Computed properties of NiCuSn (P3m1)

This crystal was modelled from NiCuIn (P3m1; itself made from Cu by substitution) by replacing In by Sn.

We optimised the atoms and lattice with plane-wave PBEsol, keeping the symmetry. For comparison we relaxed it with the machine-learned potential SevenNet-0 and r2SCAN.

Computing times, on virtual CPUs of a shared Intel Xeon (Granite Rapids) server
Method | k-points | One run
PBEsol | 14×14×3 | 3 min on 1 CPU
r2SCAN | 14×14×3 | 2.5 min on 2 CPUs
SevenNet-0 | n/a | under 1 s on 1 CPU
One run is the wall time to compute the 6-atom cell from scratch, at fixed geometry with those k-points, plus any analysis of its bands, orbitals and charges, which differs between methods.

The cell's proportions changed by 75% as it relaxed. A machine-learned potential finds that this structure, once disturbed, distorts and gains at least 108 meV per atom. The density of states is a broadened average over interpolated bands, and can be 20% or more from the value at the Fermi level itself. The properties listed below are for a state with no moment on Ni.

data_NiCuSn
_symmetry_space_group_name_H-M 'P3m1'
_symmetry_Int_Tables_number 156
_cell_length_a 3.661
_cell_length_b 3.661
_cell_length_c 8.393
_cell_angle_alpha 90
_cell_angle_beta 90
_cell_angle_gamma 120
loop_
_atom_site_label
_atom_site_fract_x
_atom_site_fract_y
_atom_site_fract_z
Ni1 0.6667 0.3333 0.57
Ni2 0.6667 0.3333 0.9138
Cu1 0.6667 0.3333 0.2735
Cu2 0.3333 0.6667 0.4167
Sn1 0.3333 0.6667 0.0934
Sn2 0.3333 0.6667 0.7326

Formation energy (eV/atom): PBEsol gives 0.119, SevenNet-0 gives 0.096, r2SCAN gives 0.171
Volume per atom (Å³): PBEsol gives 16.24, SevenNet-0 gives 17.04, r2SCAN gives 16.53
Density of states at E_F (states/eV per atom): PBEsol gives 0.56, r2SCAN gives 0.55

It has no band gap in PBEsol.

At 0 K, SevenNet-0 finds almost no stiffness against one strain. In PBEsol it is unstable against its elements.